Relaxed structures: HfZrS2Te2

In HfZrS2Te2, every Hf atom was replaced by Nb or Sn. Each began in the structure of HfZrS2Te2, and the atoms and the lattice relaxed within its symmetry.

HfZrS2Te2 (Cm), relaxed in SCAN+rVV10 (VASP):
{"group": "Cm", "cell": {"a": 14.083, "b": 3.812, "c": 6.563, "beta": 112.69}, "sites": [["Hf", "2a", 0.4998, 0.5, 0.9833], ["S", "2a", 0.1037, 0.5, 0.9309], ["S", "2a", 0.3952, 0.5, 0.5779], ["Te", "2a", 0.1417, 0, 0.444], ["Te", "2a", 0.3594, 0, 0.0522], ["Zr", "2a", 0.0002, 0.5, 0.5117]]}

HfZrS2Te2 (Cm), relaxed in rev-vdW-DF2 (CP2K):
{"group": "Cm", "cell": {"a": 13.958, "b": 3.802, "c": 6.533, "beta": 112.37}, "sites": [["Hf", "2a", 0.4999, 0.5, 0.9835], ["S", "2a", 0.1063, 0.5, 0.93], ["S", "2a", 0.3929, 0.5, 0.5767], ["Te", "2a", 0.145, 0, 0.4461], ["Te", "2a", 0.3558, 0, 0.0517], ["Zr", "2a", 0, 0.5, 0.5121]]}

NbZrS2Te2 (Cm), relaxed in rVV10 (our DFT code):
{"group": "Cm", "cell": {"a": 14.11, "b": 3.689, "c": 6.402, "beta": 112.6}, "sites": [["Nb", "2a", 0.0003, 0, 0.0152], ["S", "2a", 0.1129, 0, 0.4292], ["S", "2a", 0.3885, 0, 0.0594], ["Te", "2a", 0.1452, 0.5, 0.961], ["Te", "2a", 0.3532, 0.5, 0.555], ["Zr", "2a", 0, 0.5, 0.4802]]}

NbZrS2Te2 (Cm), relaxed in HSE06+D3(BJ) (our DFT code):
{"group": "Cm", "cell": {"a": 13.533, "b": 3.557, "c": 6.176, "beta": 113.55}, "sites": [["Nb", "2a", 0.4989, 0.5, 0.9857], ["S", "2a", 0.1176, 0.5, 0.9481], ["S", "2a", 0.3812, 0.5, 0.5642], ["Te", "2a", 0.1519, 0, 0.4524], ["Te", "2a", 0.3498, 0, 0.0311], ["Zr", "2a", 0.0005, 0.5, 0.5184]]}

SnZrS2Te2 (Cm), relaxed in r2SCAN+D3(BJ) (our DFT code):
{"group": "Cm", "cell": {"a": 14.278, "b": 3.794, "c": 6.849, "beta": 114.22}, "sites": [["S", "2a", 0.1077, 0, 0.4367], ["S", "2a", 0.3916, 0, 0.0804], ["Sn", "2a", 0.4985, 0.5, 0.0014], ["Te", "2a", 0.139, 0.5, 0.9512], ["Te", "2a", 0.3604, 0.5, 0.551], ["Zr", "2a", 0.0028, 0.5, 0.4793]]}

SnZrS2Te2 (Cm), relaxed in rVV10 (our DFT code):
{"group": "Cm", "cell": {"a": 14.362, "b": 3.841, "c": 7.058, "beta": 117.53}, "sites": [["S", "2a", 0.1153, 0.5, 0.923], ["S", "2a", 0.3852, 0.5, 0.5423], ["Sn", "2a", 0.0062, 0, 0.0045], ["Te", "2a", 0.1428, 0, 0.4699], ["Te", "2a", 0.3572, 0, 0.0381], ["Zr", "2a", 0.4933, 0, 0.5222]]}

SnZrS2Te2 (Cm), relaxed in SCAN+rVV10 (VASP):
{"group": "Cm", "cell": {"a": 14.295, "b": 3.784, "c": 6.869, "beta": 113.86}, "sites": [["S", "2a", 0.1086, 0.5, 0.9149], ["S", "2a", 0.3916, 0.5, 0.5643], ["Sn", "2a", 0.0037, 0, 0.0027], ["Te", "2a", 0.1395, 0, 0.4496], ["Te", "2a", 0.3614, 0, 0.0491], ["Zr", "2a", 0.4952, 0, 0.5194]]}

SnZrS2Te2 (Cm), relaxed in HSE06+D3(BJ) (our DFT code):
{"group": "Cm", "cell": {"a": 13.882, "b": 3.715, "c": 6.754, "beta": 116.06}, "sites": [["S", "2a", 0.1144, 0.5, 0.9289], ["S", "2a", 0.3863, 0.5, 0.5539], ["Sn", "2a", 0.0018, 0, 0.998], ["Te", "2a", 0.1453, 0, 0.459], ["Te", "2a", 0.3552, 0, 0.0401], ["Zr", "2a", 0.4971, 0, 0.5201]]}

SnZrS2Te2 (Cm), relaxed in rev-vdW-DF2 (CP2K):
{"group": "Cm", "cell": {"a": 14.326, "b": 3.812, "c": 6.994, "beta": 116.44}, "sites": [["S", "2a", 0.1143, 0.5, 0.9159], ["S", "2a", 0.3859, 0.5, 0.5443], ["Sn", "2a", 0.007, 0, 0.0074], ["Te", "2a", 0.1423, 0, 0.4687], ["Te", "2a", 0.358, 0, 0.0429], ["Zr", "2a", 0.4925, 0, 0.5207]]}
